Cubic Li8Na4HgPb3 from first principles

This crystal was modelled from Li2CdPb (Fm-3m) by replacing Cd by Na, then replacing 25% of the Pb by Hg in an ordered pattern.

How was it computed?
VASP relaxed the cell in r2SCAN, with PBE PAW potentials (Li_sv, Na_pv, Hg, Pb_d), a 520 eV cutoff, Gaussian smearing of 0.1 eV. A copy was also relaxed with PBEsol (Quantum ESPRESSO) and the machine-learned potential PET-OMat-S.

Computing times, on virtual CPUs of a shared server
Method | k-points | One run
r2SCAN (VASP) | 5×5×5 | not given
r2SCAN (GPAW) | 5×5×5 | 15 min on 8 CPUs
PBEsol (Quantum ESPRESSO) | 5×5×5 | not given
PET-OMat-S | n/a | under 1 s on 1 CPU
One run is the wall time to compute the 16-atom cell from scratch, at fixed geometry with those k-points, plus any analysis of its bands, orbitals and charges, which differs between methods.

The density of states is a broadened average over interpolated bands, and can be 20% or more from the value at the Fermi level itself.

What does the calculation predict?
Method | Formation energy (eV/atom) | Volume per atom (Å³) | Bulk modulus (GPa) | Density of states within 0.4 eV of E_F (states/eV per atom)
r2SCAN | −0.319 | 21.08 | n/a | 0.34
PBEsol | −0.256 | 20.90 | n/a | 0.36
PET-OMat-S | −0.256 | 21.67 | 20 | n/a

It has no band gap in r2SCAN.

What is known of its stability?
At 0 K, PET-OMat-S finds no imaginary vibration at the zone centre. Its r2SCAN energy of mixing from Li2NaPb and Li2NaHg in the Fm-3m structure is −10 meV/atom.

Where are the atoms?
The crystal is cubic (Pm-3m). Its primitive cell in fractional coordinates:
a, b, c = 6.961, 6.961, 6.961 Å; α, β, γ = 90°, 90°, 90°
Li 0.7609 0.2391 0.7609
Li 0.7609 0.7609 0.2391
Li 0.2391 0.2391 0.2391
Li 0.2391 0.7609 0.7609
Li 0.2391 0.7609 0.2391
Li 0.2391 0.2391 0.7609
Li 0.7609 0.7609 0.7609
Li 0.7609 0.2391 0.2391
Na 0 0 0
Na 0 0.5 0.5
Na 0.5 0 0.5
Na 0.5 0.5 0
Hg 0.5 0.5 0.5
Pb 0.5 0 0
Pb 0 0.5 0
Pb 0 0 0.5